Computed properties of ZnHfN2 (I41/amd)

ZnHfN2 was built from MgHfN2 (I41/amd) by replacing Mg by Zn.

We optimised the atoms and lattice with plane-wave PBEsol in VASP, keeping the symmetry. We then ran the hybrid HSE06 (VASP) on the result. For comparison we relaxed it with the machine-learned potential PET-OMAD-S.

Computing times, on virtual CPUs of a shared Intel Xeon server
Method | k-points | One run
PBEsol (VASP) | 8×8×8 | not given
r2SCAN (Quantum ESPRESSO) | 8×8×8 | 15 min on 8 CPUs
TASK (GPAW) | 8×8×8 | not given
HSE12s (VASP) | 5×5×5 | not given
HSE06 (VASP) | 5×5×5 | not given
PET-OMAD-S | n/a | under 1 s on 1 CPU
One run is the wall time to compute the 8-atom cell from scratch, at fixed geometry with those k-points, plus any analysis of its bands, orbitals and charges, which differs between methods.

A machine-learned potential finds that this structure, once disturbed, distorts and gains at least 25 meV per atom.

The crystal is tetragonal (I41/amd). Its primitive cell in POSCAR format:
ZnHfN2
1.0
-2.168 2.168 4.7327
2.168 -2.168 4.7327
2.168 2.168 -4.7327
N Zn Hf
4 2 2
Direct
0.7686 0.7686 0
0.9814 0.4814 0.5
0.5186 0.0186 0.5
0.2314 0.2314 0
0.25 0.75 0.5
0.5 0.5 0
0 0 0
0.75 0.25 0.5

Hf has 6 N at 2.18 to 2.19 Å; Zn has 6 N at 2.18 to 2.54 Å.

Property | Method and value
Band gap (eV) | PBEsol gives 0.97, HSE06 gives 2.04
Formation energy (eV/atom) | PBEsol gives −1.071, PET-OMAD-S gives −1.055
Volume per atom (Å³) | PBEsol gives 11.12, PET-OMAD-S gives 11.04
Bulk modulus (GPa) | PBEsol gives 195, PET-OMAD-S gives 210
Harmonic-mean electron mass (m_e) | PBEsol gives 0.381
Harmonic-mean hole mass (m_e) | PBEsol gives 0.56

In PBEsol the gap is indirect; the valence edge is mainly N p and Zn d; the conduction edge is mainly Hf d.

At 0 K, PBEsol finds it unstable, with imaginary vibration at the zone centre (down to 92i cm⁻¹).